Relaxed structures from a DFT study of N on O's site in Ga2O3 (R-3c)

They can include metastable forms and reference structures, such as a clean host or a free molecule. Learned potentials proposed many of the starting structures, and made any amorphous part.

A periodic cell (Ga32NO47, charge -1), relaxed in r2SCAN:
80
Lattice="-4.9855 -8.6352 0 -9.971 0 0 -4.9855 -2.8784 -8.9624" pbc="T T T"
Ga -14.961 -8.645 -8.665
Ga -9.97 -8.628 -8.672
Ga -12.465 -4.318 -8.666
Ga -7.461 -4.313 -8.657
O -8.998 -10.051 -7.884
O -11.711 -8.754 -7.856
O -6.505 -5.778 -7.856
O -14.212 -4.482 -7.884
O -11.69 -2.755 -7.867
O -13.969 -10.083 -7.846
O -16.685 -8.777 -7.822
O -14.202 -7.081 -7.849
O -9.213 -7.06 -7.844
O -11.482 -5.758 -7.841
O -9.204 -4.443 -7.847
O -6.688 -2.748 -7.837
Ga -12.468 -7.199 -7.015
Ga -7.478 -7.211 -7.012
Ga -9.975 -2.881 -7.014
Ga -4.924 -2.883 -6.978
Ga -17.478 -10.111 -6.362
Ga -12.463 -10.08 -6.432
Ga -14.963 -5.755 -6.435
Ga -9.964 -5.761 -6.426
O -15.687 -10.202 -5.604
O -10.772 -10.163 -5.596
O -13.222 -8.513 -5.606
O -8.241 -8.478 -5.596
O -15.934 -7.2 -5.6
O -10.95 -7.195 -5.604
O -13.225 -5.919 -5.611
O -8.235 -5.885 -5.601
O -10.703 -4.198 -5.602
O -5.789 -4.233 -5.613
N -13.489 -2.879 -5.602
O -8.458 -2.879 -5.602
Ga -14.95 -8.636 -4.782
Ga -9.976 -8.638 -4.772
Ga -12.492 -4.283 -4.845
Ga -7.478 -4.314 -4.775
Ga -12.464 -7.183 -4.192
Ga -7.483 -7.195 -4.19
Ga -9.975 -2.878 -4.191
Ga -4.922 -2.873 -4.227
O -11.491 -8.617 -3.352
O -6.496 -8.635 -3.365
O -14.198 -7.332 -3.362
O -9.216 -7.308 -3.356
O -11.702 -5.613 -3.384
O -8.983 -4.311 -3.36
O -6.686 -3.008 -3.37
O -9.205 -1.313 -3.359
O -6.726 -5.636 -3.35
O -4.013 -4.341 -3.322
O -11.688 -3 -3.336
O -4.242 -1.273 -3.322
Ga -4.984 -5.765 -2.532
Ga -9.976 -5.747 -2.538
Ga -7.46 -1.448 -2.545
Ga -2.494 -1.439 -2.537
Ga -12.471 -4.319 -1.972
Ga -7.467 -4.322 -1.954
Ga -14.947 -8.643 -1.948
Ga -9.969 -8.629 -1.94
O -13.213 -8.772 -1.125
O -8.227 -8.76 -1.109
O -10.733 -7.064 -1.119
O -5.743 -7.071 -1.135
O -13.431 -5.759 -1.121
O -8.456 -5.758 -1.122
O -10.731 -4.455 -1.124
O -5.742 -4.449 -1.109
O -8.228 -2.761 -1.134
O -3.245 -2.748 -1.119
O -10.95 -1.44 -1.123
O -5.963 -1.441 -1.118
Ga -12.471 -7.198 -0.27
Ga -7.468 -7.196 -0.291
Ga -9.968 -2.887 -0.306
Ga -4.978 -2.875 -0.298

A periodic cell (Ga32NO47, charge +1), relaxed in r2SCAN:
80
Lattice="-4.9855 -8.6352 0 -9.971 0 0 -4.9855 -2.8784 -8.9624" pbc="T T T"
Ga -10.025 -8.588 -8.701
Ga -12.533 -4.436 -8.694
Ga -7.489 -4.297 -8.666
Ga -14.958 -8.672 -8.644
O -9.004 -9.983 -7.928
O -9.216 -7.05 -7.853
O -14.273 -4.519 -7.916
O -14.008 -10.127 -7.825
O -16.712 -8.796 -7.821
O -11.73 -8.776 -7.843
O -14.223 -7.1 -7.839
O -11.489 -5.805 -7.842
O -6.526 -5.748 -7.849
O -9.235 -4.427 -7.839
O -6.687 -2.742 -7.844
O -11.963 -3.064 -7.441
Ga -4.883 -2.865 -7.096
Ga -12.487 -7.221 -7.006
Ga -7.485 -7.147 -7.027
Ga -9.941 -2.909 -6.894
Ga -12.403 -10.095 -6.431
Ga -9.957 -5.787 -6.426
Ga -14.95 -5.748 -6.437
Ga -17.39 -9.845 -6.311
N -12.953 -3.001 -6.235
O -15.649 -10.173 -5.59
O -10.605 -10.239 -5.604
O -13.176 -8.536 -5.586
O -8.266 -8.408 -5.566
O -15.928 -7.192 -5.609
O -10.943 -7.209 -5.591
O -13.211 -5.913 -5.614
O -8.209 -5.869 -5.604
O -5.674 -4.144 -5.595
O -8.403 -2.857 -5.565
O -10.592 -4.237 -5.517
Ga -12.398 -4.321 -4.858
Ga -14.914 -8.607 -4.764
Ga -7.462 -4.318 -4.789
Ga -9.984 -8.622 -4.74
Ga -12.449 -7.183 -4.19
Ga -7.481 -7.164 -4.165
Ga -9.935 -2.875 -4.125
Ga -5.101 -2.87 -4.107
O -3.987 -4.263 -3.466
O -6.506 -8.619 -3.377
O -14.183 -7.313 -3.359
O -11.711 -5.617 -3.363
O -6.71 -5.596 -3.375
O -11.711 -2.98 -3.395
O -4.214 -1.334 -3.402
O -11.476 -8.635 -3.34
O -9.228 -7.319 -3.317
O -8.976 -4.324 -3.327
O -6.773 -2.984 -3.332
O -9.218 -1.285 -3.331
Ga -4.971 -5.73 -2.579
Ga -9.989 -5.742 -2.525
Ga -7.5 -1.412 -2.51
Ga -2.492 -1.419 -2.534
Ga -12.466 -4.271 -2.001
Ga -14.98 -8.62 -1.939
Ga -9.993 -8.615 -1.909
Ga -7.505 -4.334 -1.936
O -5.768 -7.043 -1.152
O -13.48 -5.681 -1.192
O -13.233 -8.754 -1.075
O -8.252 -8.767 -1.123
O -8.486 -5.779 -1.105
O -10.76 -4.469 -1.121
O -5.753 -4.422 -1.148
O -8.271 -2.766 -1.134
O -3.27 -2.735 -1.137
O -10.977 -1.437 -1.14
O -5.994 -1.415 -1.074
O -10.798 -7.105 -1.031
Ga -7.487 -7.209 -0.292
Ga -12.582 -7.105 -0.346
Ga -10.024 -2.903 -0.309
Ga -4.989 -2.865 -0.288

A periodic cell (Ga32NO47, charge +1, atomic moments summing to 1.5 μB), relaxed in r2SCAN:
80
Lattice="-4.9855 -8.6352 0 -9.971 0 0 -4.9855 -2.8784 -8.9624" pbc="T T T"
Ga -14.95 -8.629 -8.67
Ga -9.981 -8.616 -8.677
Ga -12.457 -4.32 -8.669
Ga -7.495 -4.322 -8.684
O -8.997 -10.061 -7.861
O -16.697 -8.729 -7.868
O -6.76 -2.744 -7.857
O -13.984 -10.071 -7.844
O -11.707 -8.77 -7.838
O -14.198 -7.051 -7.844
O -9.211 -7.056 -7.848
O -11.484 -5.754 -7.838
O -6.482 -5.727 -7.838
O -14.171 -4.403 -7.788
O -9.218 -4.444 -7.846
O -11.709 -2.744 -7.841
Ga -5.048 -2.84 -7.094
Ga -12.459 -7.199 -7.018
Ga -7.473 -7.157 -7.022
Ga -9.965 -2.883 -7.016
Ga -17.408 -9.974 -6.504
Ga -12.473 -10.074 -6.431
Ga -14.939 -5.754 -6.421
Ga -9.966 -5.767 -6.433
O -15.709 -10.201 -5.614
O -10.684 -10.239 -5.612
O -13.215 -8.52 -5.597
O -8.232 -8.486 -5.616
O -15.931 -7.188 -5.605
O -10.945 -7.207 -5.601
O -13.214 -5.919 -5.591
O -8.224 -5.879 -5.607
O -10.714 -4.203 -5.59
O -5.693 -4.157 -5.59
N -13.283 -2.896 -5.618
O -8.451 -2.879 -5.6
Ga -14.956 -8.631 -4.775
Ga -9.957 -8.641 -4.787
Ga -7.487 -4.32 -4.771
Ga -12.417 -4.421 -4.712
Ga -12.459 -7.234 -4.182
Ga -7.474 -7.195 -4.185
Ga -9.965 -2.88 -4.184
Ga -5.053 -2.914 -4.105
O -11.468 -8.665 -3.369
O -6.5 -8.64 -3.369
O -14.197 -7.333 -3.357
O -9.212 -7.34 -3.362
O -6.722 -5.619 -3.368
O -8.995 -4.324 -3.358
O -11.704 -3.017 -3.361
O -4.202 -1.353 -3.417
O -9.224 -1.311 -3.36
O -11.711 -5.661 -3.336
O -4.01 -4.326 -3.349
O -6.762 -3.008 -3.345
Ga -9.963 -5.767 -2.533
Ga -4.993 -5.772 -2.53
Ga -7.499 -1.431 -2.522
Ga -2.483 -1.443 -2.536
Ga -14.965 -8.635 -1.95
Ga -9.976 -8.633 -1.949
Ga -12.469 -4.32 -1.921
Ga -7.492 -4.319 -1.933
O -13.225 -8.768 -1.119
O -8.241 -8.774 -1.141
O -10.731 -7.073 -1.119
O -5.753 -7.07 -1.123
O -13.455 -5.756 -1.124
O -8.465 -5.758 -1.12
O -10.729 -4.45 -1.123
O -5.751 -4.445 -1.121
O -8.242 -2.744 -1.102
O -3.254 -2.749 -1.124
O -10.948 -1.438 -1.112
O -5.963 -1.441 -1.131
Ga -12.472 -7.192 -0.327
Ga -7.491 -7.197 -0.309
Ga -9.979 -2.885 -0.298
Ga -4.992 -2.877 -0.295

A periodic cell (Ga32NO47, atomic moments summing to 0.7 μB), relaxed in r2SCAN:
80
Lattice="-4.9855 -8.6352 0 -9.971 0 0 -4.9855 -2.8784 -8.9624" pbc="T T T"
Ga -14.951 -8.632 -8.669
Ga -9.971 -8.625 -8.674
Ga -12.455 -4.313 -8.67
Ga -7.471 -4.315 -8.67
O -13.972 -10.074 -7.853
O -8.991 -10.059 -7.872
O -11.707 -8.757 -7.852
O -9.207 -7.06 -7.851
O -9.206 -4.445 -7.852
O -11.684 -2.745 -7.871
O -6.725 -2.74 -7.853
O -16.686 -8.758 -7.847
O -14.197 -7.055 -7.845
O -11.476 -5.751 -7.847
O -6.485 -5.75 -7.846
O -14.18 -4.419 -7.807
Ga -12.458 -7.19 -7.023
Ga -7.471 -7.188 -7.025
Ga -9.961 -2.883 -7.022
Ga -5.001 -2.835 -7.014
Ga -17.422 -10.064 -6.444
Ga -12.476 -10.066 -6.434
Ga -9.964 -5.762 -6.433
Ga -14.95 -5.749 -6.418
O -15.681 -10.195 -5.612
O -10.755 -10.196 -5.6
O -13.216 -8.499 -5.606
O -8.228 -8.495 -5.612
O -15.932 -7.193 -5.604
O -10.945 -7.198 -5.607
O -13.212 -5.895 -5.599
O -8.233 -5.894 -5.605
O -10.695 -4.196 -5.601
O -5.772 -4.196 -5.612
N -13.403 -2.876 -5.605
O -8.451 -2.878 -5.606
Ga -14.947 -8.629 -4.781
Ga -9.964 -8.641 -4.794
Ga -12.435 -4.324 -4.772
Ga -7.493 -4.326 -4.778
Ga -12.455 -7.199 -4.187
Ga -7.472 -7.201 -4.189
Ga -9.96 -2.87 -4.192
Ga -5.003 -2.922 -4.195
O -11.47 -8.64 -3.367
O -6.49 -8.64 -3.366
O -14.191 -7.328 -3.361
O -9.21 -7.332 -3.365
O -11.7 -5.629 -3.363
O -6.724 -5.63 -3.361
O -8.988 -4.315 -3.36
O -6.728 -3.012 -3.359
O -9.205 -1.307 -3.361
O -4.21 -1.335 -3.403
O -4.004 -4.33 -3.342
O -11.681 -3.008 -3.342
Ga -9.965 -5.758 -2.541
Ga -4.985 -5.763 -2.538
Ga -7.471 -1.438 -2.541
Ga -2.484 -1.443 -2.542
Ga -9.967 -8.633 -1.953
Ga -14.95 -8.636 -1.947
Ga -12.461 -4.319 -1.943
Ga -7.477 -4.316 -1.944
O -13.212 -8.769 -1.126
O -8.231 -8.769 -1.135
O -10.723 -7.066 -1.128
O -5.743 -7.067 -1.132
O -13.439 -5.755 -1.124
O -8.457 -5.756 -1.125
O -10.722 -4.45 -1.119
O -5.742 -4.446 -1.121
O -8.232 -2.746 -1.113
O -3.24 -2.746 -1.124
O -10.94 -1.434 -1.112
O -5.954 -1.442 -1.137
Ga -12.463 -7.193 -0.311
Ga -7.476 -7.195 -0.307
Ga -9.968 -2.88 -0.296
Ga -4.976 -2.876 -0.306

A periodic cell (Ga32NO47, charge +2, atomic moments summing to 0.8 μB), relaxed in r2SCAN:
80
Lattice="-4.9855 -8.6352 0 -9.971 0 0 -4.9855 -2.8784 -8.9624" pbc="T T T"
Ga -9.99 -8.61 -8.654
Ga -7.521 -4.335 -8.664
Ga -14.96 -8.598 -8.648
Ga -12.476 -4.295 -8.637
O -13.995 -10.06 -7.862
O -9.228 -7.031 -7.859
O -9.244 -4.42 -7.853
O -6.814 -2.737 -7.88
O -9.01 -10.067 -7.797
O -11.718 -8.758 -7.829
O -16.707 -8.711 -7.847
O -14.197 -7.031 -7.821
O -11.492 -5.73 -7.847
O -6.495 -5.722 -7.835
O -14.181 -4.375 -7.75
O -11.733 -2.721 -7.803
Ga -5.119 -2.837 -7.132
Ga -12.462 -7.173 -7.015
Ga -7.493 -7.135 -7.018
Ga -9.98 -2.854 -7.004
Ga -17.38 -9.936 -6.464
Ga -12.499 -10.052 -6.432
Ga -14.936 -5.757 -6.406
Ga -9.995 -5.722 -6.44
O -10.715 -10.257 -5.613
O -15.665 -10.169 -5.598
O -13.202 -8.485 -5.581
O -8.247 -8.416 -5.636
O -15.933 -7.175 -5.587
O -10.968 -7.167 -5.61
O -8.265 -5.875 -5.607
O -13.214 -5.85 -5.57
O -10.754 -4.165 -5.586
O -5.741 -4.165 -5.619
O -8.456 -2.875 -5.6
N -13.213 -2.49 -5.123
Ga -9.986 -8.608 -4.889
Ga -14.94 -8.608 -4.758
Ga -7.544 -4.349 -4.784
Ga -12.421 -4.37 -4.654
Ga -12.441 -7.223 -4.174
Ga -7.475 -7.208 -4.182
Ga -9.936 -2.864 -4.18
Ga -5.175 -3.097 -4.136
O -3.764 -1.753 -4.023
O -11.374 -8.715 -3.38
O -6.492 -8.649 -3.359
O -9.221 -7.422 -3.356
O -6.728 -5.626 -3.368
O -8.991 -4.338 -3.357
O -14.172 -7.337 -3.336
O -11.707 -5.672 -3.312
O -4.026 -4.36 -3.33
O -11.603 -3.064 -3.263
O -6.799 -3.018 -3.327
O -9.198 -1.298 -3.339
Ga -9.961 -5.76 -2.534
Ga -5.005 -5.794 -2.505
Ga -2.353 -1.478 -2.478
Ga -7.484 -1.427 -2.503
Ga -14.928 -8.627 -1.936
Ga -12.454 -4.348 -1.876
Ga -7.505 -4.323 -1.913
Ga -10.028 -8.526 -1.848
O -8.261 -8.805 -1.209
O -3.264 -2.736 -1.161
O -5.921 -1.433 -1.175
O -13.192 -8.758 -1.103
O -5.751 -7.081 -1.106
O -10.767 -7.018 -1.09
O -13.47 -5.759 -1.087
O -8.477 -5.774 -1.128
O -10.715 -4.444 -1.085
O -5.762 -4.447 -1.121
O -8.236 -2.73 -1.08
O -10.928 -1.411 -1.069
Ga -12.491 -7.178 -0.267
Ga -7.5 -7.203 -0.318
Ga -9.971 -2.874 -0.272
Ga -5.003 -2.88 -0.297

A periodic cell (Ga32NO47, charge +5), relaxed in r2SCAN:
80
Lattice="-4.9855 -8.6352 0 -9.971 0 0 -4.9855 -2.8784 -8.9624" pbc="T T T"
Ga -14.932 -8.617 -8.668
Ga -7.541 -4.296 -8.656
Ga -9.92 -8.575 -8.643
Ga -12.419 -4.374 -8.644
Ga -4.974 -2.867 -8.484
O -13.994 -10.09 -7.871
O -11.657 -8.782 -7.851
O -16.69 -8.693 -7.896
O -14.158 -7.051 -7.863
O -6.477 -5.682 -7.858
O -6.74 -2.741 -7.872
O -8.97 -10.053 -7.833
O -9.19 -7.048 -7.782
O -11.463 -5.769 -7.782
O -14.16 -4.433 -7.847
O -9.22 -4.438 -7.784
O -11.745 -2.753 -7.84
Ga -12.431 -7.235 -7.011
Ga -7.435 -7.112 -7.015
Ga -10.013 -2.876 -7.011
Ga -17.396 -9.926 -6.593
Ga -12.547 -10.119 -6.533
Ga -14.866 -5.754 -6.528
Ga -9.965 -5.762 -6.291
O -5.717 -3.933 -5.655
O -15.765 -10.198 -5.648
O -13.18 -8.533 -5.642
O -8.229 -8.532 -5.607
O -10.926 -7.256 -5.556
O -15.912 -7.117 -5.646
O -13.213 -5.849 -5.598
O -8.193 -5.845 -5.562
O -10.78 -4.18 -5.56
O -8.48 -2.871 -5.602
N -5.023 -2.862 -5.599
O -5.725 -1.791 -5.549
Ga -14.952 -8.613 -4.918
Ga -9.883 -8.624 -4.676
Ga -7.562 -4.258 -4.67
Ga -12.407 -4.451 -4.614
Ga -12.418 -7.265 -4.188
Ga -7.446 -7.139 -4.192
Ga -10.011 -2.863 -4.198
O -6.477 -8.606 -3.426
O -14.172 -7.325 -3.421
O -6.672 -5.589 -3.353
O -3.981 -4.321 -3.375
O -11.74 -2.986 -3.364
O -9.219 -1.3 -3.422
O -4.187 -1.308 -3.358
O -11.461 -8.694 -3.344
O -9.172 -7.325 -3.339
O -11.706 -5.679 -3.307
O -9.007 -4.286 -3.333
O -6.737 -2.999 -3.329
Ga -4.97 -2.874 -2.721
Ga -4.93 -5.799 -2.566
Ga -2.444 -1.367 -2.563
Ga -9.946 -5.761 -2.535
Ga -7.539 -1.444 -2.544
Ga -14.942 -8.625 -2.191
Ga -9.944 -8.596 -1.907
Ga -12.42 -4.334 -1.879
Ga -7.499 -4.318 -1.905
O -5.677 -4.335 -1.208
O -3.353 -2.764 -1.201
O -5.874 -1.525 -1.192
O -8.202 -8.787 -1.13
O -10.704 -7.061 -1.117
O -8.447 -5.751 -1.121
O -13.468 -5.749 -1.121
O -10.702 -4.442 -1.124
O -8.204 -2.715 -1.113
O -13.319 -8.738 -1.042
O -5.677 -7.176 -1.032
O -10.859 -1.341 -1.048
Ga -12.421 -7.162 -0.362
Ga -7.5 -7.182 -0.333
Ga -9.945 -2.905 -0.331
Ga -4.972 -2.875 -0.052

A periodic cell (Ga32NO47, charge +4, atomic moments summing to 0.8 μB), relaxed in r2SCAN:
80
Lattice="-4.9855 -8.6352 0 -9.971 0 0 -4.9855 -2.8784 -8.9624" pbc="T T T"
Ga -14.923 -8.614 -8.658
Ga -9.932 -8.555 -8.652
Ga -12.407 -4.366 -8.654
Ga -7.54 -4.3 -8.667
Ga -4.966 -2.851 -8.365
O -13.975 -10.076 -7.853
O -11.666 -8.762 -7.868
O -16.683 -8.694 -7.887
O -6.488 -5.691 -7.878
O -14.153 -4.44 -7.863
O -6.749 -2.737 -7.892
O -8.954 -10.019 -7.841
O -14.18 -7.038 -7.848
O -9.186 -7.035 -7.796
O -11.462 -5.769 -7.792
O -9.223 -4.432 -7.799
O -11.743 -2.748 -7.822
Ga -12.452 -7.225 -7.012
Ga -7.432 -7.112 -7.012
Ga -9.99 -2.861 -7.007
Ga -17.392 -9.929 -6.577
Ga -12.474 -10.123 -6.494
Ga -14.91 -5.678 -6.481
Ga -9.964 -5.766 -6.306
O -5.762 -4.011 -5.657
O -10.743 -10.368 -5.553
O -15.758 -10.193 -5.636
O -13.179 -8.529 -5.634
O -8.235 -8.537 -5.605
O -10.931 -7.258 -5.567
O -15.918 -7.115 -5.637
O -13.218 -5.843 -5.6
O -8.194 -5.849 -5.571
O -10.775 -4.182 -5.569
O -8.477 -2.872 -5.602
N -4.977 -2.875 -5.592
Ga -14.949 -8.606 -4.902
Ga -9.927 -8.699 -4.728
Ga -7.489 -4.256 -4.71
Ga -12.405 -4.449 -4.625
Ga -12.416 -7.263 -4.191
Ga -7.47 -7.151 -4.192
Ga -9.989 -2.875 -4.199
O -6.477 -8.605 -3.415
O -14.17 -7.334 -3.407
O -9.195 -7.334 -3.357
O -3.967 -4.357 -3.362
O -8.991 -4.299 -3.352
O -11.74 -2.989 -3.381
O -9.222 -1.304 -3.407
O -11.472 -8.686 -3.329
O -11.699 -5.68 -3.313
O -6.682 -5.613 -3.334
O -6.746 -3.002 -3.309
O -4.181 -1.295 -3.342
Ga -4.961 -2.887 -2.847
Ga -9.939 -5.763 -2.543
Ga -4.946 -5.817 -2.549
Ga -7.538 -1.439 -2.533
Ga -2.434 -1.373 -2.549
Ga -14.945 -8.632 -2.154
Ga -9.947 -8.592 -1.928
Ga -12.42 -4.339 -1.886
Ga -7.501 -4.321 -1.919
O -5.679 -4.344 -1.207
O -3.349 -2.763 -1.215
O -5.893 -1.502 -1.179
O -8.209 -8.778 -1.131
O -10.702 -7.06 -1.108
O -13.461 -5.749 -1.119
O -8.451 -5.749 -1.12
O -10.701 -4.443 -1.133
O -8.211 -2.723 -1.112
O -10.879 -1.362 -1.063
O -13.314 -8.738 -1.032
O -5.678 -7.168 -1.029
Ga -12.42 -7.159 -0.355
Ga -7.502 -7.178 -0.322
Ga -9.949 -2.908 -0.318
Ga -4.976 -2.865 -0.093

A periodic cell (Ga32NO47, charge +4, atomic moments summing to 0.8 μB), relaxed in r2SCAN:
80
Lattice="-4.9855 -8.6352 0 -9.971 0 0 -4.9855 -2.8784 -8.9624" pbc="T T T"
Ga -14.931 -8.63 -8.655
Ga -9.949 -8.566 -8.618
Ga -12.399 -4.377 -8.628
Ga -7.553 -4.336 -8.65
Ga -4.978 -2.869 -8.418
O -13.993 -10.096 -7.85
O -16.687 -8.707 -7.878
O -6.471 -5.704 -7.853
O -6.761 -2.76 -7.899
O -8.975 -10.043 -7.818
O -11.685 -8.796 -7.841
O -14.183 -7.055 -7.844
O -9.182 -7.037 -7.809
O -11.46 -5.801 -7.806
O -9.247 -4.451 -7.814
O -14.15 -4.441 -7.842
O -11.758 -2.75 -7.794
Ga -12.456 -7.237 -7.01
Ga -7.438 -7.124 -7.01
Ga -10 -2.887 -7.004
Ga -17.394 -9.939 -6.57
Ga -12.502 -10.133 -6.509
Ga -14.909 -5.702 -6.488
Ga -9.969 -5.782 -6.375
O -5.829 -4.002 -5.701
O -10.737 -10.354 -5.606
O -15.76 -10.207 -5.625
O -13.191 -8.541 -5.626
O -8.236 -8.545 -5.602
O -10.943 -7.254 -5.57
O -15.92 -7.129 -5.627
O -13.224 -5.853 -5.595
O -8.214 -5.877 -5.575
O -10.757 -4.206 -5.571
O -8.484 -2.883 -5.598
N -5.07 -2.897 -5.437
Ga -14.956 -8.621 -4.895
Ga -9.92 -8.636 -4.715
Ga -7.561 -4.301 -4.703
Ga -12.351 -4.504 -4.618
Ga -12.438 -7.291 -4.18
Ga -7.457 -7.171 -4.182
Ga -9.995 -2.872 -4.19
O -6.484 -8.639 -3.406
O -14.186 -7.338 -3.395
O -11.752 -3.01 -3.388
Ga -4.943 -2.912 -3.373
O -9.2 -1.32 -3.395
O -11.469 -8.708 -3.334
O -9.188 -7.343 -3.347
O -11.698 -5.716 -3.299
O -6.683 -5.62 -3.337
O -3.941 -4.41 -3.338
O -9.003 -4.307 -3.339
O -6.756 -3.03 -3.302
O -4.179 -1.279 -3.335
Ga -9.941 -5.779 -2.531
Ga -4.966 -5.832 -2.487
Ga -7.518 -1.46 -2.489
Ga -2.44 -1.405 -2.506
Ga -14.943 -8.655 -2.166
Ga -9.964 -8.62 -1.898
Ga -12.433 -4.347 -1.853
Ga -7.486 -4.341 -1.892
O -3.272 -2.754 -1.153
O -8.223 -8.795 -1.128
O -10.712 -7.075 -1.099
O -13.46 -5.766 -1.097
O -8.457 -5.771 -1.114
O -10.702 -4.459 -1.125
O -5.705 -4.446 -1.137
O -8.21 -2.748 -1.101
O -5.958 -1.462 -1.117
O -10.86 -1.372 -1.053
O -13.334 -8.744 -1.015
O -5.686 -7.204 -1.022
Ga -12.429 -7.175 -0.338
Ga -7.511 -7.206 -0.322
Ga -9.944 -2.922 -0.314
Ga -4.983 -2.885 -0.205

A periodic cell (Ga32NO47, charge +3), relaxed in r2SCAN:
80
Lattice="-4.9855 -8.6352 0 -9.971 0 0 -4.9855 -2.8784 -8.9624" pbc="T T T"
Ga -14.907 -8.633 -8.665
Ga -9.958 -8.583 -8.675
Ga -12.39 -4.355 -8.674
Ga -7.494 -4.339 -8.684
O -16.658 -8.687 -7.891
O -6.456 -5.726 -7.856
O -6.732 -2.753 -7.881
O -13.98 -10.102 -7.845
O -8.925 -10.005 -7.828
O -11.678 -8.791 -7.84
O -14.166 -7.069 -7.84
O -9.182 -7.058 -7.826
O -11.451 -5.783 -7.822
O -14.128 -4.489 -7.845
O -9.202 -4.458 -7.83
O -11.75 -2.748 -7.765
Ga -4.933 -2.871 -7.59
Ga -12.437 -7.224 -7.013
Ga -7.447 -7.126 -7.021
Ga -9.965 -2.909 -7.007
Ga -17.307 -9.888 -6.565
Ga -12.524 -10.104 -6.48
Ga -14.919 -5.772 -6.464
Ga -9.954 -5.788 -6.409
O -5.845 -4.129 -5.661
O -15.721 -10.202 -5.604
O -8.229 -8.552 -5.596
O -13.196 -8.524 -5.603
O -15.921 -7.169 -5.605
O -10.934 -7.243 -5.58
O -13.213 -5.866 -5.594
O -8.211 -5.893 -5.586
O -10.742 -4.215 -5.587
O -8.478 -2.89 -5.594
N -5.019 -2.896 -5.597
O -10.835 -10.29 -5.516
Ga -14.938 -8.624 -4.784
Ga -9.93 -8.642 -4.724
Ga -7.541 -4.311 -4.709
Ga -12.329 -4.521 -4.625
Ga -12.432 -7.283 -4.167
Ga -7.451 -7.192 -4.173
Ga -9.968 -2.87 -4.181
Ga -4.934 -2.907 -3.599
O -6.464 -8.632 -3.37
O -14.166 -7.354 -3.363
O -3.943 -4.41 -3.359
O -11.75 -3.024 -3.429
O -9.204 -1.317 -3.36
O -11.44 -8.686 -3.334
O -9.181 -7.343 -3.346
O -11.675 -5.72 -3.297
O -6.698 -5.622 -3.346
O -8.995 -4.312 -3.343
O -6.732 -3.027 -3.305
O -4.16 -1.29 -3.341
Ga -9.923 -5.78 -2.522
Ga -4.976 -5.834 -2.514
Ga -7.493 -1.441 -2.508
Ga -2.419 -1.422 -2.518
Ga -14.931 -8.653 -1.984
Ga -9.936 -8.627 -1.903
Ga -12.427 -4.353 -1.876
Ga -7.465 -4.333 -1.901
O -3.248 -2.766 -1.154
O -13.219 -8.774 -1.074
O -8.199 -8.786 -1.12
O -10.692 -7.082 -1.089
O -5.699 -7.104 -1.086
O -13.44 -5.768 -1.115
O -8.435 -5.769 -1.112
O -10.689 -4.458 -1.138
O -5.697 -4.441 -1.139
O -8.201 -2.753 -1.107
O -5.927 -1.455 -1.111
O -10.913 -1.45 -1.118
Ga -12.429 -7.184 -0.354
Ga -7.466 -7.205 -0.323
Ga -9.938 -2.912 -0.322
Ga -4.957 -2.887 -0.245

A periodic cell (Ga32NO47, charge +2, atomic moments summing to 0.8 μB), relaxed in r2SCAN:
80
Lattice="-4.9855 -8.6352 0 -9.971 0 0 -4.9855 -2.8784 -8.9624" pbc="T T T"
Ga -14.965 -8.63 -8.676
Ga -7.507 -4.333 -8.677
Ga -9.965 -8.65 -8.633
Ga -12.463 -4.33 -8.646
O -13.963 -10.059 -7.875
O -16.698 -8.737 -7.855
O -14.216 -7.057 -7.873
O -9.205 -7.064 -7.853
O -6.492 -5.732 -7.852
O -9.227 -4.461 -7.861
O -6.776 -2.757 -7.866
O -11.69 -8.788 -7.822
O -11.492 -5.767 -7.819
O -14.178 -4.408 -7.774
O -11.728 -2.754 -7.774
O -8.969 -10.109 -7.732
Ga -9.937 -2.869 -7.079
Ga -5.099 -2.875 -7.106
Ga -12.469 -7.226 -7.035
Ga -7.475 -7.171 -7.014
Ga -14.972 -5.764 -6.454
Ga -12.442 -10.071 -6.421
Ga -17.349 -9.973 -6.402
Ga -9.949 -5.777 -6.437
O -15.564 -10.149 -5.685
O -10.634 -10.268 -5.589
O -13.187 -8.531 -5.588
O -8.226 -8.466 -5.594
O -15.935 -7.177 -5.606
O -10.947 -7.197 -5.58
O -13.258 -5.993 -5.629
O -8.209 -5.863 -5.613
O -10.694 -4.211 -5.583
O -5.617 -4.143 -5.572
O -8.395 -2.906 -5.644
N -12.72 -2.711 -4.906
Ga -14.938 -8.591 -4.772
Ga -9.955 -8.639 -4.776
Ga -12.42 -4.601 -4.833
Ga -7.438 -4.321 -4.775
Ga -9.865 -2.845 -4.312
Ga -12.458 -7.274 -4.163
Ga -7.493 -7.167 -4.189
Ga -5.039 -2.904 -4.05
O -11.899 -2.667 -3.752
O -6.502 -8.582 -3.357
O -9.232 -7.313 -3.353
O -6.739 -5.601 -3.362
O -9.025 -4.283 -3.374
O -9.237 -1.316 -3.357
O -4.256 -1.305 -3.356
O -11.489 -8.668 -3.344
O -14.193 -7.327 -3.344
O -11.739 -5.611 -3.343
O -3.996 -4.353 -3.325
O -6.764 -3.007 -3.335
Ga -5.03 -5.785 -2.511
Ga -9.972 -5.732 -2.544
Ga -7.513 -1.44 -2.497
Ga -2.547 -1.293 -2.474
Ga -14.961 -8.629 -1.945
Ga -10.027 -8.606 -1.933
Ga -12.566 -4.402 -1.859
Ga -7.501 -4.305 -1.931
O -10.785 -4.402 -1.194
O -3.253 -2.749 -1.176
O -10.979 -1.444 -1.153
O -13.241 -8.773 -1.087
O -8.284 -8.75 -1.108
O -5.759 -7.08 -1.092
O -10.763 -7.046 -1.11
O -13.49 -5.82 -1.065
O -8.488 -5.737 -1.132
O -5.758 -4.456 -1.112
O -8.255 -2.741 -1.096
O -5.983 -1.434 -1.1
Ga -12.47 -7.228 -0.252
Ga -7.508 -7.175 -0.305
Ga -9.994 -2.883 -0.318
Ga -5.006 -2.886 -0.299
